Relaxed structures: LaRhIn2

Films of LaRhIn2 with (001) faces were cut to different thicknesses. Each has the bulk's composition, and bare surfaces. The in-plane lattice was held at the bulk's, and all atoms relaxed.

The (001) surface of LaRhIn2 (Cmcm), 4.0 Å film, relaxed in r2SCAN:
4
Lattice="5.5569 -0.0145 0 -1.8686 4.1709 0 0 0 16.1703" pbc="T T F"
In 3.256 1.459 6.571
La 0.514 0.23 8.085
Rh 1.856 3.335 8.085
In 3.256 1.459 9.599

The (001) surface of LaRhIn2 (Cmcm), 4.0 Å film, relaxed in PBEsol:
4
Lattice="5.5064 0.0036 0 -1.8382 4.1031 0 0 0 16.1703" pbc="T T F"
In 3.241 1.452 6.554
La 0.519 0.232 8.085
Rh 1.821 3.279 8.085
In 3.241 1.452 9.616

The (001) surface of LaRhIn2 (Cmcm), 7.9 Å film, relaxed in r2SCAN:
8
Lattice="5.5569 -0.0145 0 -1.8686 4.1709 0 0 0 20.1307" pbc="T T F"
In 3.29 1.474 6.605
La 0.529 0.237 7.972
Rh 1.818 3.319 8.058
In 3.223 1.444 9.71
In 0.466 2.713 10.42
Rh 1.87 0.838 12.073
La 3.159 3.919 12.159
In 0.398 2.682 13.525

The (001) surface of LaRhIn2 (Cmcm), 7.9 Å film, relaxed in PBEsol:
8
Lattice="5.5064 0.0036 0 -1.8382 4.1031 0 0 0 20.1307" pbc="T T F"
In 3.303 1.48 6.626
La 0.573 0.257 8.028
Rh 1.785 3.263 8.075
In 3.228 1.446 9.707
In 0.44 2.66 10.424
Rh 1.883 0.844 12.055
La 3.095 3.85 12.103
In 0.366 2.627 13.504

The (001) surface of LaRhIn2 (Cmcm), 11.9 Å film, relaxed in r2SCAN:
12
Lattice="5.5569 -0.0145 0 -1.8686 4.1709 0 0 0 24.0912" pbc="T T F"
In 3.274 1.467 6.556
La 0.541 0.242 7.98
Rh 1.807 3.314 8.019
In 3.224 1.444 9.664
In 0.457 2.709 10.426
Rh 1.883 0.844 12.046
La 3.145 3.913 12.046
In 0.457 2.709 13.665
In 3.224 1.444 14.428
La 0.541 0.242 16.112
Rh 1.807 3.314 16.072
In 3.274 1.467 17.535

The (001) surface of LaRhIn2 (Cmcm), 11.9 Å film, relaxed in PBEsol:
12
Lattice="5.5064 0.0036 0 -1.8382 4.1031 0 0 0 24.0912" pbc="T T F"
In 3.267 1.464 6.599
Rh 1.765 3.254 8.045
La 0.567 0.254 8.056
In 3.219 1.442 9.688
In 0.439 2.66 10.448
Rh 1.881 0.843 12.046
La 3.099 3.852 12.046
In 0.439 2.66 13.643
In 3.219 1.442 14.403
La 0.567 0.254 16.036
Rh 1.765 3.254 16.046
In 3.267 1.464 17.492

The (001) surface of LaRhIn2 (Cmcm), 15.8 Å film, relaxed in r2SCAN:
16
Lattice="5.5569 -0.0145 0 -1.8686 4.1709 0 0 0 28.0516" pbc="T T F"
In 3.274 1.467 6.53
La 0.537 0.24 7.951
Rh 1.814 3.317 7.997
In 3.218 1.442 9.639
In 0.453 2.707 10.398
Rh 1.861 0.834 12.017
La 3.134 3.908 12.029
In 0.461 2.71 13.63
In 3.228 1.446 14.421
La 0.554 0.248 16.023
Rh 1.827 3.323 16.034
In 3.235 1.449 17.653
In 0.47 2.715 18.412
Rh 1.874 0.84 20.054
La 3.152 3.916 20.1
In 0.415 2.69 21.522

The (001) surface of LaRhIn2 (Cmcm), 15.8 Å film, relaxed in PBEsol:
16
Lattice="5.5064 0.0036 0 -1.8382 4.1031 0 0 0 28.0516" pbc="T T F"
In 3.266 1.463 6.585
La 0.562 0.252 8.044
Rh 1.767 3.255 8.035
In 3.217 1.441 9.676
In 0.44 2.66 10.439
Rh 1.869 0.837 12.033
La 3.096 3.85 12.054
In 0.446 2.663 13.634
In 3.222 1.444 14.417
La 0.572 0.256 15.998
Rh 1.799 3.269 16.019
In 3.228 1.446 17.612
In 0.451 2.665 18.375
Rh 1.901 0.852 20.017
La 3.106 3.855 20.007
In 0.402 2.643 21.466
